Relaxed structures: Ta8BiS15

A second Bi atom was put on S sites at different distances from the first, in Bi-doped TaS2. All runs used one cell of 24 atoms, in which the atoms and the lattice relaxed.

Ta8BiS15 (R3m), relaxed in r2SCAN+D3(BJ):
{"group": "R3m", "cell": {"a": 6.727, "c": 36.973}, "sites": [["Bi", "3a", 0, 0, 0.3038], ["S", "3a", 0, 0, 0.1271], ["S", "3a", 0, 0, 0.7114], ["S", "3a", 0, 0, 0.8711], ["S", "9b", 0.0006, 0.5003, 0.8719], ["S", "9b", 0.0031, 0.5015, 0.2873], ["S", "9b", 0.167, 0.3341, 0.045], ["S", "9b", 0.1672, 0.3345, 0.4605], ["Ta", "3a", 0, 0, 0.42], ["Ta", "3a", 0, 0, 0.5796], ["Ta", "9b", 0.0081, 0.504, 0.5784], ["Ta", "9b", 0.1668, 0.3336, 0.7526]]}

Ta8BiS15 (R3m), relaxed in rVV10:
{"group": "R3m", "cell": {"a": 6.806, "c": 37.249}, "sites": [["Bi", "3a", 0, 0, 0.6953], ["S", "3a", 0, 0, 0.1296], ["S", "3a", 0, 0, 0.2889], ["S", "3a", 0, 0, 0.8724], ["S", "9b", 0.0008, 0.5004, 0.2886], ["S", "9b", 0.0013, 0.5006, 0.8724], ["S", "9b", 0.1669, 0.3339, 0.462], ["S", "9b", 0.1681, 0.3363, 0.0457], ["Ta", "3a", 0, 0, 0.4205], ["Ta", "3a", 0, 0, 0.5798], ["Ta", "9b", 0.0004, 0.5002, 0.5807], ["Ta", "9b", 0.1709, 0.3419, 0.7552]]}

Ta4BiS7 (C2/m), close pair, relaxed in r2SCAN+D3(BJ) (doubtful: the cells may differ in a second way, such as a distortion that only some of them made, so their differences needn't come from the stated change):
{"group": "C2/m", "cell": {"a": 11.691, "b": 6.75, "c": 13.72, "beta": 115.22}, "sites": [["Bi", "4i", 0.121, 0.5, 0.4087], ["S", "4i", 0.094, 0, 0.359], ["S", "4i", 0.1406, 0, 0.1144], ["S", "4i", 0.1406, 0.5, 0.1161], ["S", "8j", 0.1081, 0.2513, 0.8839], ["S", "8j", 0.1526, 0.2466, 0.6409], ["Ta", "4i", 0.1318, 0, 0.7638], ["Ta", "4i", 0.1362, 0.5, 0.7649], ["Ta", "8j", 0.1196, 0.2442, 0.2352]]}

Ta4BiS7 (C2/m), close pair, relaxed in rVV10 (doubtful: the cells may differ in a second way, such as a distortion that only some of them made, so their differences needn't come from the stated change):
{"group": "C2/m", "cell": {"a": 11.827, "b": 6.827, "c": 13.858, "beta": 115.24}, "sites": [["Bi", "4i", 0.1219, 0.5, 0.9109], ["S", "4i", 0.0941, 0, 0.8594], ["S", "4i", 0.1395, 0, 0.6123], ["S", "4i", 0.1398, 0.5, 0.6145], ["S", "8j", 0.1091, 0.2513, 0.3856], ["S", "8j", 0.1527, 0.2466, 0.1405], ["Ta", "4i", 0.1323, 0, 0.2644], ["Ta", "4i", 0.1369, 0.5, 0.2658], ["Ta", "8j", 0.1191, 0.244, 0.7342]]}

Ta4BiS7 (Cm), middle pair, relaxed in r2SCAN+D3(BJ):
{"group": "Cm", "cell": {"a": 11.603, "b": 6.738, "c": 13.257, "beta": 106.85}, "sites": [["Bi", "2a", 0.1406, 0, 0.9204], ["Bi", "2a", 0.1969, 0, 0.5825], ["S", "2a", 0.1233, 0.5, 0.8736], ["S", "2a", 0.2144, 0.5, 0.6314], ["S", "2a", 0.2869, 0, 0.3669], ["S", "2a", 0.2883, 0.5, 0.3686], ["S", "2a", 0.3731, 0.5, 0.1264], ["S", "2a", 0.375, 0, 0.1281], ["S", "4b", 0.0381, 0.2491, 0.3676], ["S", "4b", 0.1247, 0.2514, 0.1277], ["S", "4b", 0.3755, 0.2458, 0.8728], ["S", "4b", 0.4625, 0.2543, 0.6323], ["Ta", "2a", 0.0801, 0, 0.2455], ["Ta", "2a", 0.0815, 0.5, 0.2494], ["Ta", "2a", 0.4174, 0.5, 0.7504], ["Ta", "2a", 0.4201, 0, 0.7549], ["Ta", "4b", 0.169, 0.2642, 0.7527], ["Ta", "4b", 0.3314, 0.2499, 0.2478]]}

Ta4BiS7 (Cm), middle pair, relaxed in rVV10:
{"group": "Cm", "cell": {"a": 11.73, "b": 6.812, "c": 13.416, "beta": 106.87}, "sites": [["Bi", "2a", 0.141, 0, 0.9223], ["Bi", "2a", 0.1965, 0, 0.5796], ["S", "2a", 0.124, 0.5, 0.8748], ["S", "2a", 0.2138, 0.5, 0.6299], ["S", "2a", 0.2872, 0, 0.3676], ["S", "2a", 0.2887, 0.5, 0.3697], ["S", "2a", 0.3726, 0.5, 0.1256], ["S", "2a", 0.3748, 0, 0.1276], ["S", "4b", 0.0383, 0.249, 0.3687], ["S", "4b", 0.1243, 0.2517, 0.1273], ["S", "4b", 0.3758, 0.2462, 0.8738], ["S", "4b", 0.4623, 0.254, 0.6312], ["Ta", "2a", 0.0799, 0, 0.2454], ["Ta", "2a", 0.0815, 0.5, 0.2499], ["Ta", "2a", 0.4175, 0.5, 0.7497], ["Ta", "2a", 0.42, 0, 0.7552], ["Ta", "4b", 0.169, 0.2644, 0.7524], ["Ta", "4b", 0.3315, 0.2499, 0.2481]]}

Ta4BiS7 (R-3m), far pair, relaxed in r2SCAN+D3(BJ):
{"group": "R-3m", "cell": {"a": 6.74, "c": 37.626}, "sites": [["Bi", "6c", 0, 0, 0.302], ["S", "6c", 0, 0, 0.1289], ["S", "18h", 0.0019, 0.5009, 0.8716], ["S", "18h", 0.0042, 0.5021, 0.2853], ["Ta", "6c", 0, 0, 0.4219], ["Ta", "18h", 0.0073, 0.5037, 0.5776]]}

Ta4BiS7 (R-3m), far pair, relaxed in rVV10:
{"group": "R-3m", "cell": {"a": 6.811, "c": 37.944}, "sites": [["Bi", "6c", 0, 0, 0.3032], ["S", "6c", 0, 0, 0.1296], ["S", "18h", 0.002, 0.501, 0.8711], ["S", "18h", 0.0043, 0.5021, 0.2857], ["Ta", "6c", 0, 0, 0.422], ["Ta", "18h", 0.0077, 0.5038, 0.5774]]}
